Na4Ag2Fe3O6 (C2/c)

The starting structure is that of Na2MnO2 (C2/c), with Mn replaced by Fe, and the Na on one of its sites replaced by Ag.

VASP relaxed the atoms and the lattice in PBE+U, with PBE PAW potentials (O, Na_pv, Fe_pv, Ag), a 520 eV cutoff, Gaussian smearing of 0.05 eV, U = 5.3 eV on Fe d and 3×3×4 k-points along the computed cell's own vectors. r2SCAN was run once at that geometry, with no U, from the same starting spins. The spins are collinear and spin–orbit coupling is left out, so no moment has an orbital part. An atom's moment is the part within a sphere round it, so the atoms' moments needn't add up to the cell's. In a test, such moments on V to Ni lay typically 0.2 to 0.4 μB from measured ordered moments. In a test, a search of spin orders like the one below ended with antiparallel spins for three in four known antiferromagnets, and with parallel ones for seven in eight ferromagnets.

Computing times, on virtual CPUs of a shared server
Method | k-points | Work | Runs | Total CPU time
PBE+U (VASP) | 3×3×4 | 1 cell of 30 atoms, relaxed | 8 | 15 h
r2SCAN (VASP) | 3×3×4 | 1 cell of 30 atoms, fixed geometry | 1 | 2.1 h
A total includes any relaxation, mostly from another method's geometry, and further runs for band edges, spin states, other properties or references, whose cells and meshes can differ.

The PBE+U formation energy is against the pure elements, each relaxed by the same method but with no U on Fe. It includes the fitted corrections of Wang et al. (2021) that the Materials Project uses: −0.687 eV for each O and −2.256 eV for each Fe. In a test on known compounds, such values lay typically 0.05 eV per atom from measured enthalpies, and over 0.18 in one case of ten. It doesn't show whether the crystal is stable against other compounds.

The crystal is monoclinic (C2/c). Its 30-atom cell in extended XYZ format, in Å:
30
Lattice="5.9887 -6.4965 0.0944 5.9887 6.4965 0.0944 -2.7306 0 5.3242" pbc="T T T"
O 5.936 -3.869 2.922
O 1.945 -3.869 5.253
O 3.311 3.869 2.591
O 7.301 3.869 0.26
O 8.676 0.583 2.582
O 1.936 0.583 0.269
O 7.311 -0.583 5.244
O 0.57 -0.583 2.931
O 3.782 -1.513 2.324
O 6.83 -1.513 0.527
O 2.417 1.513 4.986
O 5.464 1.513 3.189
Na 3.941 5.683 4.088
Na 5.306 -5.683 1.425
Na 5.306 3.383 1.425
Na 3.941 -3.383 4.088
Na 2.659 -0.597 4.173
Na 6.588 0.597 1.34
Na 4.025 0.597 1.511
Na 5.222 -0.597 4.002
Fe 3.941 2.483 4.088
Fe 0.456 1.186 4.123
Fe 7.426 1.186 4.052
Fe 5.306 -2.483 1.425
Fe 8.791 -1.186 1.39
Fe 1.821 -1.186 1.461
Ag 2.068 2.466 1.385
Ag 8.544 2.466 1.466
Ag 7.179 -2.466 4.128
Ag 0.703 -2.466 4.047

Spin moments in μB, in the same order of atoms:
PBE+U: −0.06 −0.06 0.06 0.06 −0.02 −0.02 0.02 0.02 −0.02 −0.02 0.02 0.02 0.00 0.00 0.00 0.00 0.00 0.00 0.00 0.00 3.68 −3.67 −3.67 −3.68 3.67 3.67 0.00 0.00 0.00 0.00
r2SCAN: −0.16 −0.16 0.16 0.16 −0.04 −0.04 0.04 0.04 −0.04 −0.04 0.04 0.04 0.00 0.00 0.00 0.00 0.00 0.00 0.00 0.00 3.58 −3.56 −3.56 −3.58 3.56 3.56 0.00 0.00 0.00 0.00

Net spin moment of the 30-atom cell: PBE+U gives 0.00 μB, r2SCAN gives 0.00 μB
Formation energy: PBE+U gives −1.218 eV/atom
Volume: PBE+U gives 13.92 Å³ per atom

In PBE+U the state given has antiparallel spins that cancel, and a gap at the computed k-points. Its spins started with sizes of 5 μB on Fe. The crystal was first relaxed from a start with parallel spins, and two other patterns of signs were then tried at that geometry. The lower lay 16 meV per atom of Fe below the first state, so it was relaxed in its turn and is the one given. The first had parallel spins, with a net moment of 24.00 μB for this cell. An order that wasn't tried may lie lower. The relaxation kept the symmetry of the atoms and their starting spins. Any distortions of under 0.02 Å were then averaged out.